Crystal record: HgGaTe2 (P-6m2)

HgGaTe2 was built from InGaSe2 (P-6m2; itself made from InSe by substitution) by replacing Se by Te, then replacing In by Hg.

How was it computed?
Structure relaxed by PBE+D3(BJ) in the program VASP. Also run on that structure: r2SCAN+D3(BJ) (GPAW).

Computing times, on virtual CPUs of a shared server
Method | k-points | One run
PBE+D3(BJ) (VASP) | 10×10×2 | not given
r2SCAN+D3(BJ) (GPAW) | 10×10×2 | 14 min on 8 CPUs
One run is the wall time to compute the 8-atom cell from scratch, at fixed geometry with those k-points, plus any analysis of its bands, orbitals and charges, which differs between methods.

A machine-learned potential finds that this structure, once disturbed, distorts and gains at least 109 meV per atom. The density of states is a broadened average over interpolated bands, and can be 20% or more from the value at the Fermi level itself.

Where are the atoms?
The crystal is hexagonal (P-6m2). Its primitive cell in extended XYZ format, in Å:
8
Lattice="4.4257 0 0 -2.2128 3.8328 0 0 0 15.7357" pbc="T T T"
Ga 0 0 1.241
Ga 0 0 14.494
Te 0 0 5.42
Te 0 2.555 13.393
Te 0 2.555 2.343
Te 0 0 10.316
Hg 0 2.555 9.353
Hg 0 2.555 6.383

What does the calculation predict?
Method | Formation energy (eV/atom) | Volume per atom (Å³) | Density of states at E_F (states/eV per atom)
PBE+D3(BJ) | −0.022 | 33.36 | 0.21
r2SCAN+D3(BJ) | n/a | n/a | 0.13

It has no band gap in PBE+D3(BJ).